Computed properties of Na2HgS2 (I4/mmm)

Na2HgS2 was derived from Na2HgO2 (I4/mmm) by replacing O by S.

We optimised the atoms and lattice with plane-wave r2SCAN in VASP, keeping the symmetry. We then ran the hybrid HSE06@PBE (GPAW) on the result. For comparison we relaxed it with PBEsol (VASP) and the machine-learned potential SevenNet-0.

Computing times, on virtual CPUs of a shared server
Method | k-points | One run
r2SCAN (VASP) | 7×7×7 | not given
r2SCAN (GPAW) | 7×7×7 | 6.8 min on 8 CPUs
PBEsol (VASP) | 7×7×7 | not given
mBJ (VASP) | 7×7×7 | not given
HSE06@PBE (GPAW) | 4×4×4 | 6.8 min on 4 CPUs
SevenNet-0 | n/a | under 1 s on 1 CPU
One run is the wall time to compute the 5-atom cell from scratch, at fixed geometry with those k-points, plus any analysis of its bands, orbitals and charges, which differs between methods.

Spin-orbit coupling is left out of the properties listed below, though the crystal holds Hg. The formation energy's elemental references include the S8 molecule.

Property | Method and value
Band gap (eV) | r2SCAN gives 1.94, HSE06@PBE gives 2.53, PBEsol gives 1.54
Formation energy (eV/atom) | r2SCAN gives −0.911, PBEsol gives −0.751, SevenNet-0 gives −0.774
Volume per atom (Å³) | r2SCAN gives 25.76, PBEsol gives 25.64, SevenNet-0 gives 26.54
Mean static permittivity | PBEsol gives 7.1
Harmonic-mean electron mass (m_e) | r2SCAN gives 0.378, PBEsol gives 0.346
Mean electronic permittivity | PBEsol gives 4.07

In r2SCAN the gap is indirect; the valence edge is mainly S p; the conduction edge is mainly S p, Hg d and S s. mBJ in the program VASP disagrees on the harmonic-mean electron mass, giving 0.551 m_e.

At 0 K, PBEsol finds it unstable against strain.

data_Na2HgS2
_symmetry_space_group_name_H-M 'I4/mmm'
_symmetry_Int_Tables_number 139
_cell_length_a 4.053
_cell_length_b 4.053
_cell_length_c 15.681
_cell_angle_alpha 90
_cell_angle_beta 90
_cell_angle_gamma 90
loop_
_atom_site_label
_atom_site_fract_x
_atom_site_fract_y
_atom_site_fract_z
S1 0 0 0.1478
Na1 0 0 0.3302
Hg1 0 0 0

Na has 5 S at 2.86 to 2.89 Å.